Relaxed structures from a DFT study of interstitial As in CdS (F-43m)

They can include metastable forms and reference structures, such as a clean host or a free molecule. Learned potentials proposed many of the starting structures, and made any amorphous part.

A periodic cell (AsCd27S27, atomic moments summing to 0.6 μB), relaxed in r2SCAN:
55
Lattice="-8.8163 0 8.8163 0 8.8163 8.8163 -8.8163 8.8163 0" pbc="T T T"
Cd -2.992 5.876 2.924
Cd -5.957 8.784 2.95
Cd -0.145 2.993 3.003
S -10.324 10.167 4.344
S -4.474 4.394 4.354
S -7.386 7.258 4.422
Cd -2.721 3.129 5.574
Cd -5.915 5.821 5.903
Cd -8.844 8.776 5.861
Cd -2.994 8.787 5.86
Cd -5.943 11.731 5.862
S -10.325 7.29 7.316
S -4.437 7.287 7.337
S -7.404 10.249 7.333
S -10.164 13.338 7.283
S -7.402 4.358 7.365
As -13.962 9.764 7.833
S -12.16 11.017 7.778
Cd -8.866 5.857 8.799
Cd -0.087 8.744 8.816
Cd -5.922 8.779 8.773
Cd -8.888 11.744 8.787
Cd -2.98 11.734 8.775
Cd -11.819 14.564 8.761
Cd -5.931 14.701 8.779
Cd -11.585 8.697 8.977
Cd -6.222 2.972 9.115
S -4.444 10.242 10.233
S -7.376 13.2 10.246
S -10.343 16.027 10.242
S -10.361 4.4 10.262
S -13.279 7.311 10.306
S -7.37 7.295 10.259
S -13.284 13.157 10.309
S -10.182 10.247 10.414
S -16.443 10.18 10.48
Cd -2.952 8.759 11.631
Cd -5.917 5.825 11.717
Cd -5.907 11.735 11.675
Cd -8.852 14.634 11.747
Cd -8.752 8.755 11.81
Cd -11.791 11.698 11.751
S -13.174 16.049 13.109
S -10.335 7.335 13.19
S -13.287 10.244 13.219
S -7.323 10.284 13.207
S -10.303 13.146 13.225
S -16.205 13.21 13.208
Cd -5.851 8.675 14.46
Cd -8.779 5.973 14.63
Cd -8.838 11.69 14.699
Cd -11.784 14.618 14.675
S -13.284 13.192 16.146
S -16.199 16.17 16.148
S -10.332 10.232 16.152

A periodic cell (AsCd27S27, charge +2, atomic moments summing to 0.5 μB), relaxed in r2SCAN:
55
Lattice="-8.8163 0 8.8163 0 8.8163 8.8163 -8.8163 8.8163 0" pbc="T T T"
Cd -8.673 5.921 2.949
Cd -5.837 3.043 2.965
Cd -0.032 2.977 2.955
Cd -3.158 0.095 3.249
S -4.298 4.455 4.441
S -7.287 7.411 4.442
S -10.243 10.249 4.427
Cd -8.675 3.226 5.719
Cd -5.895 5.816 5.769
Cd -5.902 0.055 5.906
Cd -11.734 5.897 5.929
Cd -8.8 8.831 5.946
Cd -11.729 11.703 5.879
S -10.195 13.117 7.332
S -7.254 4.505 7.4
S -10.28 7.368 7.375
S -7.271 10.247 7.38
S -13.232 10.301 7.373
S -4.01 7.432 7.661
Cd -8.524 0.415 8.3
Cd -11.726 3.049 8.835
Cd -14.627 5.932 8.822
Cd -8.803 5.951 8.841
Cd -11.729 8.866 8.831
Cd -14.799 11.654 8.832
Cd -11.91 13.979 8.837
Cd -8.724 11.706 8.867
As -2.274 8.237 8.959
Cd -5.866 8.9 8.951
S -10.247 4.455 10.299
S -13.195 7.387 10.289
S -7.317 7.371 10.32
S -16.286 10.211 10.307
S -10.271 10.316 10.317
S -7.302 13.274 10.27
S -4.347 10.367 10.357
S -13.44 13.005 10.455
S -10.895 15.678 10.661
Cd -11.71 5.954 11.732
Cd -14.662 8.856 11.715
Cd -5.945 5.891 11.825
Cd -8.767 8.887 11.768
Cd -11.719 11.736 11.842
S -10.24 7.387 13.221
S -7.298 10.363 13.229
S -10.287 13.355 13.155
S -13.271 10.297 13.252
S -16.207 13.199 13.269
S -13.33 16.106 13.358
Cd -11.63 8.976 14.555
Cd -8.841 5.901 14.686
Cd -14.702 11.802 14.729
S -10.244 10.625 15.935
S -16.153 16.132 16.149
S -13.222 13.239 16.176

A periodic cell (AsCd27S27, charge +1), relaxed in r2SCAN:
55
Lattice="-8.8163 0 8.8163 0 8.8163 8.8163 -8.8163 8.8163 0" pbc="T T T"
Cd -3.028 3.095 0.088
As -7.832 8.049 0.615
Cd -8.809 5.972 2.878
Cd -5.869 3.022 2.982
Cd -5.718 8.703 3.001
Cd -3.131 0.1 3.172
S -4.324 4.413 4.445
S -7.318 7.342 4.415
S -10.216 10.264 4.419
Cd -3.043 8.78 5.745
Cd -5.745 0.227 5.864
Cd -8.808 2.993 5.86
Cd -11.701 5.899 5.862
Cd -5.859 5.87 5.867
Cd -8.76 8.805 5.914
Cd -5.88 11.747 5.894
Cd -11.57 11.853 5.883
S -7.324 4.399 7.338
S -13.017 10.338 7.346
S -10.234 7.324 7.355
S -4.396 7.339 7.353
S -7.309 10.274 7.376
S -10.176 13.31 7.423
Cd -5.808 2.922 8.678
Cd -3.108 5.706 8.809
Cd -8.759 5.891 8.827
Cd -11.642 8.816 8.849
Cd -5.84 8.831 8.849
Cd -1.354 8.794 8.771
Cd -8.75 11.756 8.851
Cd -14.451 5.794 8.953
S -15.963 10.155 10.204
S -10.183 4.366 10.304
S -7.312 7.352 10.302
S -10.218 10.302 10.322
S -4.414 10.332 10.331
S -13.329 13.108 10.334
S -7.31 13.261 10.293
S -13.008 7.301 10.362
S -10.807 15.959 10.581
Cd -17.562 11.673 11.727
Cd -8.756 8.835 11.774
Cd -11.702 11.785 11.761
Cd -14.706 14.687 11.775
Cd -11.568 5.839 11.853
S -13.238 10.337 13.186
S -7.325 10.336 13.245
S -16.177 13.192 13.239
S -10.246 13.261 13.197
S -10.167 7.368 13.316
S -13.327 16.128 13.34
Cd -17.488 14.763 14.785
S -10.615 10.518 15.963
S -13.207 13.235 16.105
S -15.785 16.196 16.197

A periodic cell (AsCd27S27, charge +3), relaxed in HSE06:
55
Lattice="-8.8163 0 8.8163 0 8.8163 8.8163 -8.8163 8.8163 0" pbc="T T T"
Cd -8.57 6.243 2.638
Cd -5.712 2.928 2.937
Cd -2.992 5.907 2.918
Cd -5.986 8.856 2.934
Cd -0.121 2.951 2.953
S -4.407 4.415 4.411
S -7.325 7.311 4.444
S -10.339 10.25 4.421
Cd -8.876 8.788 5.839
Cd -5.922 0.02 5.932
Cd -2.973 2.924 5.858
Cd -5.911 5.781 5.904
Cd -0.171 5.979 5.883
Cd -3.082 8.766 5.916
Cd -6.059 11.993 5.971
S -7.227 10.151 7.197
S -7.416 4.309 7.335
S -10.305 7.275 7.296
S -10.344 13.211 7.337
S -4.442 7.203 7.39
S -13.263 10.301 7.361
Cd -8.704 11.703 8.418
Cd -11.76 8.804 8.737
Cd -8.888 5.8 8.794
Cd -14.661 6.104 8.754
Cd -5.898 8.733 8.816
Cd -0.147 8.836 8.825
Cd -14.808 11.65 8.844
Cd -3.04 11.782 8.879
Cd -11.8 14.557 8.882
S -9.905 10.11 9.997
S -7.286 7.148 10.218
S -7.356 13.184 10.245
S -10.37 4.412 10.293
S -13.243 7.459 10.317
S -4.456 10.211 10.268
S -16.306 10.261 10.314
S -10.416 16.128 10.285
S -13.287 13.009 10.553
Cd -8.985 11.796 11.615
Cd -8.757 8.531 11.661
Cd -2.997 8.828 11.792
As -12.102 11.453 11.783
Cd -14.799 14.655 11.901
S -7.454 10.31 13.139
S -10.77 12.828 13.082
S -10.401 7.427 13.196
S -13.323 16.187 13.232
S -13.45 10.43 13.312
S -16.364 13.27 13.27
Cd -11.941 14.783 14.757
Cd -8.899 11.571 14.886
S -10.484 10.238 16.21
S -13.303 13.279 16.238
S -16.284 16.222 16.163

A periodic cell (AsCd27S27, charge +2, net moment 1 μB), relaxed in HSE06:
55
Lattice="-8.8163 0 8.8163 0 8.8163 8.8163 -8.8163 8.8163 0" pbc="T T T"
As -7.787 8.072 0.656
Cd -5.846 3.022 2.918
Cd -0.063 2.951 2.952
Cd -8.801 5.861 2.966
Cd -3.161 0.071 3.142
S -4.341 4.438 4.391
S -7.334 7.366 4.369
S -10.265 10.253 4.391
Cd -5.772 0.224 5.823
Cd -8.757 3.002 5.822
Cd -2.819 3.024 5.838
Cd -11.726 5.923 5.847
Cd -5.848 5.907 5.822
Cd -8.784 8.817 5.882
Cd -5.935 11.762 5.868
S -7.323 4.438 7.297
S -10.255 7.342 7.318
S -4.387 7.367 7.335
S -13.067 10.333 7.311
S -7.345 10.287 7.346
S -10.242 13.282 7.395
Cd -5.81 2.959 8.625
Cd -11.838 3.094 8.822
Cd -3.154 5.689 8.781
Cd -8.775 5.918 8.782
Cd -11.657 8.836 8.804
Cd -5.874 8.844 8.807
Cd -8.777 11.767 8.823
Cd -14.488 5.797 8.884
Cd -1.548 8.774 8.857
S -16.055 10.167 10.115
S -10.229 4.406 10.242
S -13.097 7.35 10.292
S -7.337 7.373 10.262
S -10.247 10.315 10.285
S -4.387 10.315 10.268
S -13.363 13.12 10.32
S -7.324 13.28 10.259
S -10.739 15.927 10.552
Cd -5.941 5.892 11.738
Cd -8.774 8.86 11.727
Cd -11.729 11.78 11.716
Cd -11.638 5.884 11.773
Cd -14.546 8.758 11.812
S -10.217 7.395 13.241
S -7.317 10.348 13.185
S -13.258 10.358 13.178
S -16.217 13.223 13.222
S -10.294 13.225 13.214
S -13.356 16.126 13.307
Cd -11.856 8.811 14.537
Cd -8.823 5.91 14.714
S -10.5 10.436 15.999
S -13.238 13.246 16.072
S -15.95 16.287 16.217

A periodic cell (AsCd27S27, charge +1), relaxed in HSE06:
55
Lattice="-8.8163 0 8.8163 0 8.8163 8.8163 -8.8163 8.8163 0" pbc="T T T"
Cd -5.898 8.809 2.945
S -10.323 10.319 4.038
S -4.327 4.272 4.207
S -7.361 7.314 4.418
As -3.543 2.183 4.89
Cd -8.907 8.876 5.742
Cd -5.855 5.8 5.813
Cd -5.826 0.087 5.87
S -10.36 7.424 7.246
S -7.435 10.306 7.232
Cd -11.712 11.735 7.226
S -7.359 4.389 7.282
S -4.426 7.308 7.25
S -10.096 13.443 7.672
S -13.509 10.096 7.847
Cd -8.822 5.97 8.64
Cd -5.972 8.783 8.636
Cd -3.025 6.028 8.902
Cd -8.686 11.72 8.918
Cd -6.101 3.035 8.998
Cd -11.753 8.654 8.976
S -10.283 4.459 10.09
S -4.476 10.243 10.08
S -7.38 7.353 10.203
S -10.29 10.278 10.274
S -13.268 13.269 10.292
S -7.308 13.267 10.299
S -10.237 16.174 10.267
S -13.266 7.237 10.383
S -16.27 10.257 10.381
Cd -3.073 8.735 11.517
Cd -8.804 3.156 11.623
Cd -5.94 11.641 11.596
Cd -11.622 5.862 11.684
Cd -5.923 5.959 11.747
Cd -8.804 8.809 11.736
Cd -11.787 11.77 11.72
Cd -8.835 14.685 11.75
S -10.275 7.336 13.201
S -13.243 10.291 13.191
S -7.35 10.281 13.196
S -10.313 13.217 13.189
S -16.19 13.276 13.201
S -13.235 16.205 13.185
Cd -11.767 8.829 14.635
Cd -8.852 11.744 14.635
Cd -14.716 11.777 14.631
Cd -11.795 14.698 14.624
Cd -8.802 5.932 14.689
S -10.293 10.265 16.109
S -13.258 13.239 16.096
S -16.139 16.197 16.132
Cd -11.785 11.756 17.52
Cd -8.807 8.839 17.581
Cd -14.699 14.719 17.582

A periodic cell (AsCd27S27, net moment 1 μB), relaxed in HSE06:
55
Lattice="-8.8163 0 8.8163 0 8.8163 8.8163 -8.8163 8.8163 0" pbc="T T T"
Cd -0.12 2.795 2.862
Cd -5.797 2.976 2.932
Cd -8.744 5.876 2.934
S -4.321 4.419 4.407
S -7.264 7.324 4.405
S -10.328 10.18 4.423
S -8.401 12.809 5.178
Cd -5.821 0.08 5.894
Cd -8.747 2.973 5.89
Cd -5.789 5.888 5.885
Cd -8.75 8.811 5.85
Cd -11.671 11.778 5.894
Cd -0.205 6.191 6.103
S -10.244 7.333 7.307
S -7.264 10.271 7.298
S -7.263 4.414 7.36
S -4.335 7.353 7.373
S -13.172 10.315 7.375
S -10.373 13.269 7.483
Cd -8.729 11.806 8.717
Cd -11.671 2.952 8.822
Cd -8.762 5.898 8.77
Cd -11.694 8.815 8.791
Cd -5.796 8.886 8.768
Cd -17.551 8.832 8.864
Cd -14.621 11.791 8.865
Cd -11.783 14.716 8.941
S -13.148 7.304 10.236
S -7.372 7.496 10.172
S -10.226 10.335 10.196
S -10.209 4.422 10.26
S -16.078 10.26 10.315
S -4.342 10.3 10.276
S -7.284 13.217 10.267
S -10.219 16.17 10.307
S -13.197 13.245 10.366
Cd -5.879 6.198 11.628
Cd -11.678 5.886 11.748
Cd -14.595 8.771 11.743
Cd -8.779 8.959 11.716
Cd -11.668 11.758 11.728
Cd -11.747 17.603 11.732
As -15.395 12.83 12.762
S -10.218 7.423 13.141
S -12.967 10.093 13.15
S -7.28 10.329 13.219
S -10.218 13.22 13.219
S -13.196 16.207 13.249
Cd -14.347 11.482 14.735
Cd -11.716 14.691 14.652
Cd -11.613 8.77 14.762
S -10.182 10.286 16.192
S -13.131 13.188 16.151
S -16.076 16.207 16.196
Cd -14.628 14.655 17.602

A periodic cell (AsCd27S27, charge -1), relaxed in HSE06:
55
Lattice="-8.8163 0 8.8163 0 8.8163 8.8163 -8.8163 8.8163 0" pbc="T T T"
Cd -5.903 5.886 0.018
Cd -8.796 5.917 2.914
Cd -3.002 5.929 2.959
Cd -9.275 11.725 3.4
S -7.348 7.421 4.346
S -4.4 4.357 4.399
S -10.575 10.009 4.709
Cd -5.789 6.046 5.695
Cd -0.031 5.935 5.94
Cd -5.936 11.705 5.933
Cd -8.851 8.638 5.988
Cd -11.861 11.739 5.984
S -7.232 4.507 7.012
S -4.336 7.404 7.274
S -10.278 13.177 7.343
S -13.234 10.105 7.367
S -7.36 10.163 7.386
S -10.221 7.079 7.468
Cd -5.439 3.293 8.397
Cd -8.793 0.173 8.724
Cd -2.746 6.061 8.728
Cd -11.66 8.68 8.802
Cd -5.902 8.68 8.842
Cd -8.803 11.71 8.805
Cd -8.688 5.431 8.933
Cd -3.002 11.706 8.87
S -7.138 3.444 10.122
S -12.889 13.359 10.182
S -7.329 7.161 10.274
S -13.256 7.366 10.3
S -10.233 10.188 10.268
S -4.443 10.164 10.302
S -7.352 13.184 10.288
S -10.211 16.253 10.284
S -10.468 4.32 10.437
As -16.62 10.218 10.73
Cd -8.76 8.682 11.691
Cd -14.626 8.97 11.724
Cd -5.87 11.711 11.738
Cd -11.653 11.773 11.674
Cd -14.799 14.277 11.659
Cd -11.857 17.462 11.793
S -10.302 7.354 13.234
S -7.328 10.184 13.167
S -13.171 10.405 13.208
S -10.248 13.242 13.181
S -13.326 15.91 13.181
S -16.317 13.145 13.413
Cd -11.722 8.93 14.639
Cd -8.742 11.768 14.575
Cd -14.679 17.508 14.607
Cd -11.766 14.629 14.718
S -10.289 10.407 16.089
S -13.274 13.174 16.208
S -16.181 16.186 16.191

A periodic cell (AsCd27S27, charge +3), relaxed in DD-RSH-CAM:
55
Lattice="-8.8163 0 8.8163 0 8.8163 8.8163 -8.8163 8.8163 0" pbc="T T T"
Cd -8.579 6.24 2.648
Cd -5.712 2.93 2.937
Cd -2.992 5.909 2.919
Cd -5.984 8.859 2.937
Cd -0.122 2.95 2.953
S -4.406 4.418 4.412
S -7.322 7.312 4.447
S -10.339 10.25 4.423
Cd -8.875 8.786 5.841
Cd -5.927 0.024 5.931
Cd -2.972 2.925 5.859
Cd -5.911 5.779 5.907
Cd -0.178 5.984 5.885
Cd -3.089 8.768 5.915
Cd -6.057 12.002 5.969
S -7.214 10.149 7.185
S -7.416 4.306 7.335
S -10.306 7.272 7.293
S -10.344 13.211 7.34
S -4.44 7.2 7.393
S -13.262 10.303 7.362
Cd -8.692 11.703 8.41
Cd -11.756 8.805 8.738
Cd -8.888 5.799 8.791
Cd -14.666 6.099 8.763
Cd -5.898 8.732 8.815
Cd -0.152 8.834 8.824
Cd -14.806 11.647 8.848
Cd -3.041 11.782 8.88
Cd -11.804 14.549 8.888
S -9.89 10.103 9.982
S -7.278 7.139 10.215
S -7.358 13.186 10.246
S -10.371 4.414 10.294
S -13.243 7.463 10.319
S -4.457 10.211 10.268
S -16.309 10.259 10.314
S -10.421 16.127 10.285
S -13.279 12.996 10.572
Cd -8.985 11.783 11.607
Cd -8.75 8.527 11.657
Cd -2.998 8.827 11.793
As -12.106 11.455 11.791
Cd -14.796 14.653 11.907
S -7.457 10.315 13.137
S -10.775 12.83 13.068
S -10.404 7.436 13.194
S -13.323 16.191 13.235
S -13.446 10.448 13.306
S -16.372 13.275 13.271
Cd -11.934 14.773 14.747
Cd -8.907 11.575 14.883
S -10.489 10.238 16.209
S -13.301 13.285 16.242
S -16.284 16.223 16.165

A periodic cell (AsCd27S27, charge +2, net moment 1 μB), relaxed in DD-RSH-CAM:
55
Lattice="-8.8163 0 8.8163 0 8.8163 8.8163 -8.8163 8.8163 0" pbc="T T T"
As -7.788 8.067 0.661
Cd -0.054 2.943 2.946
Cd -5.844 3.02 2.914
Cd -8.799 5.861 2.965
Cd -3.161 0.065 3.146
S -4.342 4.438 4.391
S -7.333 7.368 4.368
S -10.263 10.253 4.387
Cd -5.775 0.224 5.827
Cd -8.758 3.001 5.821
Cd -2.816 3.025 5.838
Cd -11.725 5.922 5.845
Cd -5.846 5.911 5.825
Cd -8.785 8.817 5.881
Cd -5.936 11.762 5.867
S -7.322 4.44 7.296
S -10.255 7.342 7.318
S -4.378 7.37 7.337
S -13.065 10.334 7.311
S -7.345 10.287 7.347
S -10.24 13.286 7.395
Cd -5.814 2.955 8.625
Cd -11.837 3.099 8.817
Cd -3.155 5.684 8.787
Cd -8.775 5.916 8.782
Cd -11.656 8.835 8.804
Cd -5.873 8.844 8.807
Cd -8.778 11.767 8.823
Cd -14.488 5.796 8.883
Cd -1.562 8.776 8.857
S -16.064 10.152 10.103
S -10.226 4.404 10.244
S -13.099 7.351 10.292
S -7.337 7.373 10.262
S -10.247 10.315 10.286
S -4.378 10.313 10.264
S -13.369 13.115 10.322
S -7.323 13.281 10.257
S -10.74 15.924 10.556
Cd -5.942 5.89 11.739
Cd -8.774 8.86 11.727
Cd -11.728 11.781 11.717
Cd -11.636 5.884 11.773
Cd -14.547 8.76 11.811
S -10.215 7.394 13.244
S -7.316 10.349 13.183
S -13.26 10.363 13.176
S -16.22 13.224 13.222
S -10.291 13.227 13.213
S -13.362 16.124 13.313
Cd -11.856 8.816 14.532
Cd -8.816 5.914 14.719
S -10.502 10.441 15.994
S -13.24 13.248 16.067
S -15.956 16.298 16.232

A periodic cell (AsCd27S27, charge +1), relaxed in DD-RSH-CAM:
55
Lattice="-8.8163 0 8.8163 0 8.8163 8.8163 -8.8163 8.8163 0" pbc="T T T"
Cd -5.898 8.809 2.945
S -10.335 10.328 4.04
S -4.316 4.261 4.212
S -7.361 7.315 4.42
As -3.541 2.184 4.89
Cd -8.91 8.878 5.735
Cd -5.852 5.795 5.806
Cd -5.825 0.088 5.867
S -4.428 7.305 7.247
S -10.361 7.429 7.243
S -7.439 10.306 7.229
Cd -11.714 11.734 7.242
S -7.356 4.39 7.28
S -10.092 13.446 7.675
S -13.513 10.092 7.85
Cd -8.822 5.971 8.636
Cd -5.974 8.782 8.633
Cd -3.021 6.032 8.902
Cd -8.68 11.724 8.919
Cd -6.104 3.03 8.999
Cd -11.757 8.649 8.979
S -10.282 4.462 10.087
S -4.478 10.242 10.075
S -7.381 7.353 10.203
S -10.292 10.282 10.266
S -13.266 13.269 10.286
S -7.303 13.269 10.304
S -10.236 16.178 10.27
S -13.268 7.231 10.388
S -16.276 10.256 10.386
Cd -3.076 8.738 11.518
Cd -8.808 3.157 11.625
Cd -5.935 11.638 11.599
Cd -11.621 5.859 11.686
Cd -5.921 5.956 11.746
Cd -8.806 8.81 11.734
Cd -11.787 11.769 11.719
Cd -8.833 14.686 11.751
S -10.275 7.337 13.201
S -13.243 10.292 13.191
S -7.353 10.282 13.196
S -10.314 13.217 13.189
S -16.189 13.277 13.201
S -13.234 16.202 13.186
Cd -11.767 8.828 14.636
Cd -8.853 11.744 14.636
Cd -14.716 11.777 14.632
Cd -11.794 14.697 14.625
Cd -8.8 5.933 14.689
S -10.294 10.264 16.11
S -13.259 13.239 16.096
S -16.137 16.2 16.128
Cd -11.784 11.756 17.519
Cd -8.805 8.838 17.58
Cd -14.7 14.719 17.581

A periodic cell (AsCd27S27, net moment 1 μB), relaxed in DD-RSH-CAM:
55
Lattice="-8.8163 0 8.8163 0 8.8163 8.8163 -8.8163 8.8163 0" pbc="T T T"
Cd -0.129 2.792 2.863
Cd -5.797 2.976 2.932
Cd -8.744 5.875 2.935
S -4.321 4.42 4.407
S -7.264 7.324 4.405
S -10.332 10.175 4.425
S -8.396 12.795 5.182
Cd -5.82 0.081 5.895
Cd -8.747 2.972 5.89
Cd -5.789 5.887 5.885
Cd -8.751 8.809 5.85
Cd -11.669 11.778 5.892
Cd -0.201 6.185 6.101
S -10.245 7.334 7.306
S -7.266 10.267 7.301
S -7.263 4.415 7.359
S -4.335 7.353 7.373
S -13.17 10.318 7.375
S -10.372 13.271 7.481
Cd -8.728 11.806 8.715
Cd -11.671 2.952 8.821
Cd -8.763 5.897 8.768
Cd -11.694 8.814 8.791
Cd -5.795 8.886 8.769
Cd -17.548 8.833 8.866
Cd -14.621 11.791 8.865
Cd -11.783 14.715 8.942
S -13.148 7.304 10.236
S -7.379 7.503 10.167
S -10.226 10.339 10.193
S -10.211 4.424 10.258
S -16.078 10.265 10.318
S -4.342 10.302 10.276
S -7.284 13.217 10.267
S -10.217 16.171 10.306
S -13.2 13.246 10.37
Cd -5.874 6.208 11.617
Cd -11.678 5.886 11.748
Cd -14.595 8.77 11.743
Cd -8.781 8.962 11.715
Cd -11.667 11.758 11.728
Cd -11.749 17.601 11.732
As -15.399 12.84 12.77
S -10.216 7.423 13.141
S -12.965 10.092 13.149
S -7.279 10.329 13.22
S -10.218 13.22 13.219
S -13.198 16.207 13.251
Cd -14.346 11.476 14.74
Cd -11.716 14.691 14.653
Cd -11.611 8.769 14.76
S -10.182 10.285 16.193
S -13.131 13.189 16.15
S -16.075 16.208 16.196
Cd -14.628 14.654 17.602

A periodic cell (AsCd27S27, charge -1), relaxed in DD-RSH-CAM:
55
Lattice="-8.8163 0 8.8163 0 8.8163 8.8163 -8.8163 8.8163 0" pbc="T T T"
Cd -5.903 5.885 0.018
Cd -8.795 5.916 2.913
Cd -3.002 5.93 2.959
Cd -9.278 11.732 3.403
S -7.347 7.424 4.343
S -4.398 4.356 4.4
S -10.576 10.005 4.71
Cd -5.79 6.047 5.693
Cd -0.031 5.936 5.94
Cd -5.936 11.703 5.935
Cd -8.85 8.635 5.989
Cd -11.861 11.733 5.984
S -7.232 4.509 7.012
S -4.335 7.405 7.274
S -10.28 13.177 7.341
S -13.237 10.105 7.371
S -7.361 10.162 7.387
S -10.218 7.075 7.47
Cd -5.444 3.296 8.402
Cd -8.796 0.17 8.718
Cd -2.744 6.062 8.728
Cd -11.659 8.679 8.8
Cd -5.902 8.678 8.842
Cd -8.804 11.709 8.805
Cd -8.689 5.428 8.934
Cd -3.003 11.704 8.87
S -7.144 3.447 10.128
S -12.888 13.361 10.182
S -7.328 7.157 10.274
S -13.254 7.366 10.297
S -10.232 10.187 10.268
S -4.444 10.163 10.302
S -7.352 13.183 10.288
S -10.207 16.256 10.284
S -10.471 4.322 10.436
As -16.618 10.226 10.728
Cd -8.758 8.681 11.69
Cd -14.621 8.968 11.727
Cd -5.87 11.711 11.738
Cd -11.651 11.773 11.674
Cd -14.8 14.274 11.66
Cd -11.857 17.46 11.792
S -10.302 7.357 13.235
S -7.328 10.183 13.166
S -13.169 10.41 13.209
S -10.248 13.244 13.181
S -13.328 15.905 13.178
S -16.315 13.148 13.417
Cd -11.723 8.931 14.639
Cd -8.742 11.768 14.572
Cd -14.677 17.507 14.605
Cd -11.766 14.627 14.719
S -10.29 10.412 16.086
S -13.275 13.174 16.208
S -16.179 16.186 16.19

A periodic cell (AsCd27S27, charge +2, net moment 1 μB), relaxed in HSE06:
55
Lattice="-8.8163 0 8.8163 0 8.8163 8.8163 -8.8163 8.8163 0" pbc="T T T"
Cd -2.981 2.983 0.028
Cd -5.881 2.967 2.948
Cd -2.978 5.89 2.932
Cd -8.733 6.033 2.933
Cd -6.083 8.735 2.871
Cd -2.98 0.04 2.973
Cd -0.098 2.958 2.951
S -4.41 4.41 4.409
S -10.316 10.281 4.437
S -7.333 7.368 4.499
Cd -5.907 0.03 5.933
Cd -2.971 2.94 5.873
Cd -11.814 5.941 5.933
Cd -5.82 5.884 5.887
Cd -0.119 5.963 5.917
Cd -8.845 8.861 5.908
Cd -8.715 2.934 6.034
S -4.355 7.346 7.349
S -7.215 10.248 7.264
S -7.313 4.481 7.393
S -10.278 7.348 7.357
S -13.237 10.305 7.386
S -10.306 13.191 7.364
Cd -8.594 11.826 8.613
Cd -6.026 2.88 8.76
Cd -14.726 5.961 8.837
Cd -11.771 8.8 8.789
Cd -5.814 8.831 8.834
Cd -0.117 8.823 8.798
Cd -11.692 14.706 8.803
Cd -8.842 5.903 8.855
S -9.832 10.05 10.019
S -10.324 4.438 10.286
S -7.209 7.243 10.252
S -13.247 7.402 10.312
S -16.291 10.289 10.279
S -4.418 10.312 10.309
S -7.368 13.254 10.304
S -10.343 16.161 10.329
S -13.332 13.106 10.456
As -12.784 11.011 11.099
Cd -10.207 11.713 11.714
Cd -8.601 8.627 11.79
Cd -14.761 14.714 11.947
S -10.329 7.404 13.176
S -7.368 10.306 13.236
S -13.438 10.409 13.171
S -16.32 13.271 13.26
S -13.248 16.193 13.274
S -10.072 13.375 13.388
Cd -11.748 8.849 14.674
Cd -14.799 11.979 14.749
S -10.354 10.334 16.146
S -13.254 13.286 16.202
S -16.23 16.193 16.18

A periodic cell (AsCd27S27, charge +2, net moment 1 μB), relaxed in DD-RSH-CAM:
55
Lattice="-8.8163 0 8.8163 0 8.8163 8.8163 -8.8163 8.8163 0" pbc="T T T"
Cd -2.984 2.98 0.029
Cd -5.887 2.967 2.947
Cd -0.101 2.958 2.949
Cd -2.978 5.886 2.933
Cd -8.742 6.039 2.948
Cd -6.079 8.741 2.872
Cd -2.983 0.04 2.969
S -4.414 4.41 4.41
S -10.314 10.278 4.437
S -7.327 7.372 4.508
Cd -5.913 0.032 5.924
Cd -2.97 2.941 5.869
Cd -11.82 5.942 5.932
Cd -5.818 5.886 5.889
Cd -0.126 5.965 5.92
Cd -8.846 8.86 5.91
Cd -8.723 2.948 6.039
S -7.199 10.242 7.253
S -7.306 4.488 7.399
S -10.279 7.347 7.358
S -4.352 7.346 7.351
S -13.24 10.308 7.38
S -10.311 13.192 7.371
Cd -8.589 11.817 8.599
Cd -6.019 2.882 8.768
Cd -14.733 5.952 8.838
Cd -11.779 8.798 8.788
Cd -5.813 8.826 8.831
Cd -0.129 8.822 8.798
Cd -11.697 14.705 8.803
Cd -8.843 5.904 8.853
S -9.818 10.039 10.002
S -7.195 7.23 10.249
S -10.323 4.44 10.284
S -13.25 7.394 10.314
S -16.297 10.287 10.277
S -4.423 10.311 10.31
S -7.385 13.252 10.31
S -10.349 16.157 10.332
S -13.309 13.102 10.471
As -12.772 11.023 11.114
Cd -10.162 11.708 11.709
Cd -8.6 8.616 11.778
Cd -14.756 14.708 11.951
S -10.331 7.409 13.176
S -7.384 10.31 13.233
S -13.428 10.422 13.17
S -16.328 13.276 13.261
S -13.246 16.197 13.27
S -10.088 13.377 13.391
Cd -11.752 8.848 14.672
Cd -14.797 11.986 14.742
S -10.36 10.337 16.143
S -13.251 13.284 16.206
S -16.231 16.197 16.184

A periodic cell (AsCd27S27, charge +2, atomic moments summing to 0.6 μB), relaxed in r2SCAN:
55
Lattice="-8.8163 0 8.8163 0 8.8163 8.8163 -8.8163 8.8163 0" pbc="T T T"
Cd -2.979 2.98 0.029
Cd -5.886 2.968 2.946
Cd -0.105 2.957 2.948
Cd -2.98 5.889 2.931
Cd -8.736 6.035 2.935
Cd -6.082 8.742 2.873
Cd -2.979 0.043 2.97
S -4.408 4.406 4.407
S -10.315 10.278 4.439
S -7.33 7.368 4.508
Cd -5.911 0.03 5.931
Cd -2.972 2.938 5.872
Cd -11.823 5.944 5.934
Cd -5.815 5.884 5.884
Cd -0.128 5.966 5.919
Cd -8.848 8.862 5.911
Cd -8.718 2.936 6.034
S -4.354 7.346 7.35
S -7.205 10.24 7.26
S -7.309 4.488 7.394
S -10.28 7.347 7.359
S -13.238 10.304 7.384
S -10.31 13.188 7.368
Cd -8.584 11.831 8.601
Cd -6.018 2.887 8.767
Cd -14.728 5.958 8.838
Cd -11.771 8.804 8.791
Cd -5.811 8.832 8.835
Cd -0.127 8.82 8.796
Cd -11.704 14.7 8.807
Cd -8.846 5.907 8.854
S -9.806 10.036 9.999
S -7.199 7.235 10.247
S -10.324 4.439 10.285
S -13.247 7.4 10.314
S -16.298 10.289 10.276
S -4.417 10.314 10.313
S -7.371 13.255 10.307
S -10.348 16.157 10.331
S -13.309 13.113 10.463
As -12.77 11.002 11.097
Cd -10.207 11.705 11.708
Cd -8.596 8.62 11.79
Cd -14.756 14.709 11.948
S -10.333 7.407 13.175
S -7.369 10.307 13.237
S -13.437 10.417 13.184
S -16.329 13.272 13.258
S -13.247 16.199 13.271
S -10.084 13.379 13.393
Cd -11.762 8.857 14.665
Cd -14.801 11.987 14.75
S -10.358 10.334 16.144
S -13.25 13.283 16.21
S -16.23 16.191 16.182
